Relaxed structures: CuCo2O2S2

A uniaxial stress strained CuCo2O2S2 along [001]. Positive strain is tensile. Indices refer to the conventional cell of the ordered crystal (Imma). The atoms and the rest of the lattice relaxed, so that the only stress is the imposed one.

CuCo2O2S2 (Imma), -0.5% uniaxial strain along [001], relaxed in PBEsol (VASP):
{"group": "Imma", "cell": {"a": 5.881, "b": 6.515, "c": 8.408}, "sites": [["Co", "4a", 0, 0, 0], ["Co", "4d", 0.25, 0.25, 0.75], ["Cu", "4e", 0, 0.25, 0.2869], ["O", "8h", 0, 0.0588, 0.7762], ["S", "8i", 0.2454, 0.25, 0.0161]]}

CuCo2O2S2 (Imma), +0.5% uniaxial strain along [001], relaxed in PBEsol (VASP):
{"group": "Imma", "cell": {"a": 5.855, "b": 6.49, "c": 8.492}, "sites": [["Co", "4a", 0, 0, 0], ["Co", "4d", 0.25, 0.25, 0.75], ["Cu", "4e", 0, 0.25, 0.2882], ["O", "8h", 0, 0.0573, 0.7775], ["S", "8i", 0.2471, 0.25, 0.0142]]}

CuCo2O2S2 (Imma), +1% uniaxial strain along [001], relaxed in PBEsol (VASP):
{"group": "Imma", "cell": {"a": 5.843, "b": 6.477, "c": 8.534}, "sites": [["Co", "4a", 0, 0, 0], ["Co", "4d", 0.25, 0.25, 0.75], ["Cu", "4e", 0, 0.25, 0.2889], ["O", "8h", 0, 0.0565, 0.7782], ["S", "8i", 0.248, 0.25, 0.0132]]}

CuCo2O2S2 (Imma), +1% uniaxial strain along [001], other dimensions held, relaxed in PBEsol (VASP):
{"group": "Imma", "cell": {"a": 5.867, "b": 6.503, "c": 8.534}, "sites": [["Co", "4a", 0, 0, 0], ["Co", "4d", 0.25, 0.25, 0.75], ["Cu", "4e", 0, 0.25, 0.2898], ["O", "8h", 0, 0.0572, 0.7781], ["S", "8i", 0.2467, 0.25, 0.0135]]}
